Relaxed structures: Ca2Sb2O7

One point defect at a time was put into Ca2Sb2O7: O vacancy (next to 2 Sb); Sb vacancy. The perfect cell has 44 atoms. Its lattice was held, and the atoms relaxed.

A neutral O vacancy (next to 2 Sb) in Ca2Sb2O7 (Fd-3m), 44-atom cell, relaxed in r2SCAN:
43
Lattice="-5.1708 0 5.1708 -5.1708 0 -5.1708 0 -10.3416 0" pbc="T T T"
O -5.179 -8.236 -5.118
O -5.175 -2.049 -5.148
Sb -6.461 -1.281 -3.851
Sb -3.896 -8.963 -3.755
O -5.2 -10.307 -3.043
O -7.666 -7.756 -2.585
O -5.697 -2.585 -2.585
O -2.596 -2.585 -2.585
O -2.548 -9.818 -2.537
O -7.759 -0.541 -2.546
O -5.2 -5.206 -2.128
Sb -3.896 -6.549 -1.415
Ca -9.023 -6.463 -1.299
Sb -6.461 -3.889 -1.32
Sb -9.053 -1.293 -1.255
Ca -3.87 -1.287 -1.281
Ca -6.578 -9.127 -1.188
O -2.565 -7.764 -0.527
O -7.749 -2.591 -0.536
O -5.179 -7.277 -0.053
O -3.188 -5.2 -0.074
O -2.026 -10.33 0.036
O -7.196 -5.182 -0.036
O -5.175 -3.122 -0.023
O -5.162 -0.004 0.03
O -8.359 -10.312 0.074
O -7.736 -7.748 0.527
O -2.578 -2.58 0.536
Ca -1.407 -6.386 1.188
Ca -3.853 -9.05 1.299
Sb -6.427 -6.473 1.262
Ca -9.041 -3.884 1.281
Sb -3.882 -3.877 1.255
Ca -6.466 -1.291 1.32
O -5.149 -5.181 2.022
O -7.718 -5.694 2.537
O -2.588 -4.63 2.546
O -5.676 -7.756 2.585
O -4.624 -2.585 2.585
O -5.149 -10.331 3.149
Sb -6.427 -9.04 3.909
Ca -6.466 -3.88 3.851
O -5.162 -5.167 5.14

A neutral O vacancy (next to 2 Sb) in Ca2Sb2O7 (Fd-3m), 44-atom cell, relaxed in PBEsol:
43
Lattice="-5.1766 0 5.1766 -5.1766 0 -5.1766 0 -10.3532 0" pbc="T T T"
O -5.181 -2.071 -5.153
O -5.187 -8.223 -5.12
Sb -6.467 -1.282 -3.854
Sb -3.898 -8.975 -3.76
O -5.209 -10.315 -3.024
O -7.673 -7.765 -2.588
O -5.681 -2.588 -2.588
O -2.599 -2.588 -2.588
O -2.549 -9.849 -2.537
O -7.769 -0.522 -2.547
O -5.209 -5.214 -2.152
Sb -3.898 -6.555 -1.417
Ca -9.034 -6.469 -1.299
Sb -6.467 -3.894 -1.323
Sb -9.064 -1.296 -1.256
Ca -3.874 -1.287 -1.282
Ca -6.589 -9.14 -1.187
O -2.57 -7.775 -0.507
O -7.756 -2.593 -0.518
O -5.187 -7.307 -0.056
O -3.175 -5.206 -0.076
O -2.047 -10.342 0.038
O -7.224 -5.188 -0.038
O -5.181 -3.105 -0.023
O -5.17 -0.004 0.031
O -8.352 -10.324 0.076
O -7.747 -7.755 0.507
O -2.58 -2.583 0.518
Ca -1.412 -6.39 1.187
Ca -3.857 -9.061 1.299
Sb -6.433 -6.481 1.261
Ca -9.05 -3.889 1.282
Sb -3.887 -3.881 1.256
Ca -6.474 -1.294 1.322
O -5.153 -5.188 2.043
O -7.726 -5.68 2.537
O -2.592 -4.654 2.547
O -5.663 -7.765 2.588
O -4.649 -2.588 2.588
O -5.153 -10.342 3.134
Sb -6.433 -9.049 3.915
Ca -6.474 -3.883 3.854
O -5.17 -5.172 5.146

A neutral Sb vacancy in Ca2Sb2O7 (Fd-3m), 44-atom cell, spin-polarized, relaxed in r2SCAN:
{"group": "P2/m", "cell": {"a": 7.313, "b": 7.313, "c": 10.342, "beta": 90.0}, "sites": [["Ca", "1a", 0, 0, 0], ["Ca", "1d", 0.5, 0, 0], ["Ca", "1f", 0, 0.5, 0.5], ["Ca", "1h", 0.5, 0.5, 0.5], ["Ca", "4o", 0.2531, 0.2434, 0.7443], ["O", "2m", 0.2338, 0, 0.5879], ["O", "2m", 0.2507, 0, 0.1754], ["O", "2m", 0.2512, 0, 0.8755], ["O", "2n", 0.2395, 0.5, 0.3204], ["O", "2n", 0.2495, 0.5, 0.9254], ["O", "2n", 0.2499, 0.5, 0.6253], ["O", "4o", 0.0523, 0.2993, 0.1238], ["O", "4o", 0.057, 0.2019, 0.3763], ["O", "4o", 0.4474, 0.3005, 0.1216], ["O", "4o", 0.4585, 0.2228, 0.3674], ["Sb", "1b", 0, 0.5, 0], ["Sb", "1c", 0, 0, 0.5], ["Sb", "1e", 0.5, 0.5, 0], ["Sb", "4o", 0.2513, 0.2498, 0.2501]]}

A neutral Sb vacancy in Ca2Sb2O7 (Fd-3m), 44-atom cell, spin-polarized, relaxed in PBEsol:
{"group": "P2/m", "cell": {"a": 7.321, "b": 7.321, "c": 10.353, "beta": 90.0}, "sites": [["Ca", "1a", 0, 0, 0], ["Ca", "1d", 0.5, 0, 0], ["Ca", "1f", 0, 0.5, 0.5], ["Ca", "1h", 0.5, 0.5, 0.5], ["Ca", "4o", 0.2544, 0.2435, 0.7435], ["O", "2m", 0.2316, 0, 0.5925], ["O", "2m", 0.2503, 0, 0.8768], ["O", "2m", 0.2513, 0, 0.1735], ["O", "2n", 0.2358, 0.5, 0.3227], ["O", "2n", 0.2482, 0.5, 0.6248], ["O", "2n", 0.2493, 0.5, 0.9228], ["O", "4o", 0.0523, 0.297, 0.1238], ["O", "4o", 0.0556, 0.2042, 0.3768], ["O", "4o", 0.4499, 0.2979, 0.1207], ["O", "4o", 0.4616, 0.2262, 0.3673], ["Sb", "1b", 0, 0.5, 0], ["Sb", "1c", 0, 0, 0.5], ["Sb", "1e", 0.5, 0.5, 0], ["Sb", "4o", 0.2541, 0.2494, 0.2514]]}
